Trigonal VTi3S4Te4 from first principles

This crystal was modelled from VSn3S4Te4 (P3m1; itself made from SnS2 by substitution) by replacing Sn by Ti.

Structure relaxed by r2SCAN+rVV10 in our DFT code. Also run on that structure: the hybrid HSE06 (our DFT code).

Computing times, on virtual CPUs of a shared AMD EPYC server
Method | k-points | One run
r2SCAN+rVV10 (our DFT code) | 9×9×1 | 51 s on 2 CPUs
r2SCAN+rVV10 (VASP) | 9×9×1 | not given
r2SCAN+rVV10+SOC (VASP) | 9×9×1 | not given
rMS-RPBEl (VASP) | 9×9×1 | not given
TPSS (VASP) | 9×9×1 | not given
HSE06 (our DFT code) | 9×9×1 | 2.5 min on 8 CPUs
PBEsol+DMFT (w2dynamics) | 12×12×2 | not given
One run is the wall time to compute the 12-atom cell from scratch, at fixed geometry with those k-points, plus any analysis of its bands, orbitals and charges, which differs between methods. DMFT's k-points and times are for primitive cells, which can have fewer atoms, and one run covers its bands and all the iterations of its loop.

r2SCAN+rVV10 tends to overstate a metal's moments. The formation energy's elemental references include the S8 molecule. HSE06 tends to make a metal's bands too wide and its moments too large, so a GGA is often nearer to measurement. The density of states is a broadened average over interpolated bands, and can be 20% or more from the value at the Fermi level itself. Bulk VTi3S4Te4 was computed with parallel spins. At its relaxed geometry under rVV10, the lower of two antiparallel starts ends within 15 meV per magnetic atom, so the true order is left open. That test may not hold for r2SCAN+rVV10, which finds much larger moments.

Formation energy (eV/atom): r2SCAN+rVV10 gives −1.106
Spin moment per atom (μB): r2SCAN+rVV10 gives 0.10, HSE06 gives 0.14
Volume per atom (Å³): r2SCAN+rVV10 gives 23.41
Density of states within 0.4 eV of E_F (states/eV per atom): r2SCAN+rVV10 gives 0.51, HSE06 gives 0.26

It has no band gap in r2SCAN+rVV10, and the states at the Fermi level are mainly Ti d and V d. It has none in HSE06 either. Dynamical mean-field theory (PBEsol+DMFT in w2dynamics; U = 3.7 eV and J = 0.57 eV on Ti d; U = 4.9 eV and J = 0.64 eV on V d; a static U of 3 eV on S p and 2 eV on Te p) describes the paramagnet at 600 K. Such results depend on U and J, and some true Mott insulators stay metals. The paramagnet is a metal whose quasiparticles are damped, so its mass enhancement is rough. It has a mass enhancement of 1.9 and unscreened d moments of up to 1.3 μB.

data_VTi3S4Te4
_symmetry_space_group_name_H-M 'P3m1'
_symmetry_Int_Tables_number 156
_cell_length_a 3.556
_cell_length_b 3.556
_cell_length_c 25.661
_cell_angle_alpha 90
_cell_angle_beta 90
_cell_angle_gamma 120
loop_
_atom_site_label
_atom_site_fract_x
_atom_site_fract_y
_atom_site_fract_z
S1 0 0 0.9887
S2 0.6667 0.3333 0.87
S3 0 0 0.5148
S4 0 0 0.7646
V1 0.3333 0.6667 0.3163
Ti1 0.6667 0.3333 0.0363
Ti2 0.3333 0.6667 0.8176
Ti3 0.6667 0.3333 0.563
Te1 0.6667 0.3333 0.3843
Te2 0.3333 0.6667 0.1097
Te3 0 0 0.2482
Te4 0.3333 0.6667 0.6364